Computed properties of ZrTiVN3 (P-3m1)

This crystal was derived from ZrTiVN3 (P3m1; itself made from TiN by substitution) by rearranging the Ti and Zr atoms into a pattern of space group P-3m1.

PBE: plane-wave DFT (GPAW), gave the structure
PET-OMAD-S: machine-learned potential, relaxed for itself

Computing times, on virtual CPUs of a shared server
Method | k-points | One run
PBE (GPAW) | 12×12×2 | 3.4 min on 8 CPUs
rSCAN (VASP) | 12×12×2 | not given
PET-OMAD-S | n/a | under 1 s on 1 CPU
One run is the wall time to compute the 12-atom cell from scratch, at fixed geometry with those k-points, plus any analysis of its bands, orbitals and charges, which differs between methods.

The density of states is a broadened average over interpolated bands, and can be 20% or more from the value at the Fermi level itself.

Trigonal, P-3m1 (No. 164), with a = 3.073 Å, c = 14.886 Å
N 2d (1/3, 2/3, 0.0774), 2d (2/3, 1/3, 0.4223), 2c (0, 0, 0.2612)
Ti 2d (1/3, 2/3, 0.3433)
Zr 2d (2/3, 1/3, 0.1678)
V 1b (0, 0, 1/2), 1a (0, 0, 0)

Property | PBE | PET-OMAD-S
Formation energy (eV/atom) | −1.410 | −1.649
Volume per atom (Å³) | 10.14 | 9.81
Bulk modulus (GPa) | n/a | 263
Density of states within 0.4 eV of E_F (states/eV per atom) | 0.56 | n/a

It has no band gap in PBE, and the states at the Fermi level are mainly V d and Ti d.

At 0 K, PET-OMAD-S finds it unstable, with imaginary vibration in a supercell of 48 atoms (down to 236i cm⁻¹).